Tetragonal PtZn2In from first principles

This crystal was built from PtAu2In (Imm2) by replacing Au by Zn.

Method
r2SCAN: meta-GGA DFT (our DFT code), gave the structure
HSE06: hybrid DFT (our DFT code), relaxed for itself

Computing times, on virtual CPUs of a shared AMD EPYC server
Method | k-points | One run
r2SCAN (our DFT code) | 12×12×12 | 72 s on 1 CPU
mBEEF (VASP) | 12×12×12 | not given
r2SCAN+SOC (our DFT code) | 12×12×12 | 1.7 min on 1 CPU
HSE06 (our DFT code) | 10×10×10 | 52 s on 6 CPUs
HSEsol+SOC (our DFT code) | 10×10×10 | 2.6 min on 16 CPUs
One run is the wall time to compute the 4-atom cell from scratch, at fixed geometry with those k-points, plus any analysis of its bands, orbitals and charges, which differs between methods.

The plasma energy is the unscreened one, from the bands' slopes on the Fermi surface, which was sampled on a fine grid of its own, and not on the k-mesh. It is not the plasmon's energy, which is shifted by transitions between bands. Among metals that have been measured, Drude fits to optical data mostly come within 10% of such values for simple and noble metals. They are up to about 40% lower for transition metals and their compounds, and lower still for strongly correlated ones. The mean over directions is a root mean square. Spin-orbit coupling can matter with Pt: in tests on metals with 5d elements, it lowered the plasma energy by 5% typically and 17% at most. The resistivity is only the part that phonons cause in a perfect, ordered crystal, by the Boltzmann equation with harmonic phonons and no thermal expansion. In tests, half of 74 compounds measured 1.1 to 2 times r2SCAN's value, or 1.2 to 2.1 times PBEsol's, in part from their defects. A quarter measured more, carbides often several times as much, and a few about a third less than was computed. Spin-orbit coupling is left out, and can matter with Pt: in tests with Ta, W, Re, Ir and Pt, leaving it out put the resistivity 4 to 36% low. The mean over directions is the inverse of the mean conductivity, and is near a polycrystal's value. HSE06 tends to make a metal's bands too wide and its moments too large, so a GGA is often nearer to measurement.

Structure
The crystal is tetragonal (I-4m2). Its primitive cell in POSCAR format:
PtZn2In
1.0
-2.0074 2.0074 3.9466
2.0074 -2.0074 3.9466
2.0074 2.0074 -3.9466
In Pt Zn
1 1 2
Direct
0.2466 0.7466 0.5
0.4966 0.4966 0
0.9966 0.9966 0
0.7466 0.2466 0.5

Properties
Property | r2SCAN | HSE06
Formation energy (eV/atom) | −0.297 | −0.368
Volume per atom (Å³) | 15.90 | 16.11
Resistivity from phonons at 300 K (mean over directions), in μΩ cm | 9.45 | n/a
Drude plasma energy (mean over directions), in eV | 6.43 | n/a

It has no band gap in r2SCAN. It has none in HSE06 or HSEsol+SOC either.

Stability
At 0 K, r2SCAN finds no imaginary vibration in a supercell of 500 atoms, though the machine-learned potential SevenNet-0 finds almost no stiffness against one strain.